Relaxed structures: PbHgTe2

In PbHgTe2, every Te atom was replaced by S or Se. Each began in the structure of PbHgTe2, and the atoms and the lattice relaxed within its symmetry.

PbHgS2 (P4/mmm), unstable to distortion according to a learned potential, relaxed in r2SCAN (VASP):
{"group": "P4/mmm", "cell": {"a": 3.938, "c": 12.766}, "sites": [["Hg", "2g", 0, 0, 0.1118], ["Pb", "2g", 0, 0, 0.3615], ["S", "1c", 0.5, 0.5, 0], ["S", "1d", 0.5, 0.5, 0.5], ["S", "2h", 0.5, 0.5, 0.303]]}

PbHgS2 (P4/mmm), unstable to distortion according to a learned potential, relaxed in PBEsol (VASP):
{"group": "P4/mmm", "cell": {"a": 3.876, "c": 12.467}, "sites": [["Hg", "2g", 0, 0, 0.1125], ["Pb", "2g", 0, 0, 0.3626], ["S", "1c", 0.5, 0.5, 0], ["S", "1d", 0.5, 0.5, 0.5], ["S", "2h", 0.5, 0.5, 0.2988]]}

PbHgS2 (P4/mmm), unstable to distortion according to a learned potential, relaxed in BEEF-vdW (VASP):
{"group": "P4/mmm", "cell": {"a": 4.005, "c": 13.214}, "sites": [["Hg", "2g", 0, 0, 0.1125], ["Pb", "2g", 0, 0, 0.364], ["S", "1c", 0.5, 0.5, 0], ["S", "1d", 0.5, 0.5, 0.5], ["S", "2h", 0.5, 0.5, 0.3079]]}

PbHgSe2 (P4/mmm), unstable to distortion according to a learned potential, relaxed in r2SCAN (VASP):
{"group": "P4/mmm", "cell": {"a": 4.061, "c": 13.105}, "sites": [["Hg", "2g", 0, 0, 0.1105], ["Pb", "2g", 0, 0, 0.3597], ["Se", "1c", 0.5, 0.5, 0], ["Se", "1d", 0.5, 0.5, 0.5], ["Se", "2h", 0.5, 0.5, 0.2899]]}

PbHgSe2 (P4/mmm), unstable to distortion according to a learned potential, relaxed in PBEsol (VASP):
{"group": "P4/mmm", "cell": {"a": 3.99, "c": 12.715}, "sites": [["Hg", "2g", 0, 0, 0.112], ["Pb", "2g", 0, 0, 0.3615], ["Se", "1c", 0.5, 0.5, 0], ["Se", "1d", 0.5, 0.5, 0.5], ["Se", "2h", 0.5, 0.5, 0.2821]]}

PbHgSe2 (P4/mmm), unstable to distortion according to a learned potential, relaxed in BEEF-vdW (VASP):
{"group": "P4/mmm", "cell": {"a": 4.135, "c": 13.513}, "sites": [["Hg", "2g", 0, 0, 0.1118], ["Pb", "2g", 0, 0, 0.3625], ["Se", "1c", 0.5, 0.5, 0], ["Se", "1d", 0.5, 0.5, 0.5], ["Se", "2h", 0.5, 0.5, 0.2933]]}

PbHgSe2 (P4/mmm), held on the lattice of PbHgTe2, relaxed in r2SCAN (VASP):
{"group": "P4/mmm", "cell": {"a": 4.283, "c": 13.731}, "sites": [["Hg", "2g", 0, 0, 0.1063], ["Pb", "2g", 0, 0, 0.3532], ["Se", "1c", 0.5, 0.5, 0], ["Se", "1d", 0.5, 0.5, 0.5], ["Se", "2h", 0.5, 0.5, 0.3022]]}

PbHgSe2 (P4/mmm), held on the lattice of PbHgTe2, relaxed in PBEsol (VASP):
{"group": "P4/mmm", "cell": {"a": 4.182, "c": 13.173}, "sites": [["Hg", "2g", 0, 0, 0.1084], ["Pb", "2g", 0, 0, 0.3563], ["Se", "1c", 0.5, 0.5, 0], ["Se", "1d", 0.5, 0.5, 0.5], ["Se", "2h", 0.5, 0.5, 0.294]]}

PbHgSe2 (P4/mmm), held on the lattice of PbHgTe2, relaxed in BEEF-vdW (VASP):
{"group": "P4/mmm", "cell": {"a": 4.344, "c": 14.123}, "sites": [["Hg", "2g", 0, 0, 0.1085], ["Pb", "2g", 0, 0, 0.3588], ["Se", "1c", 0.5, 0.5, 0], ["Se", "1d", 0.5, 0.5, 0.5], ["Se", "2h", 0.5, 0.5, 0.3053]]}
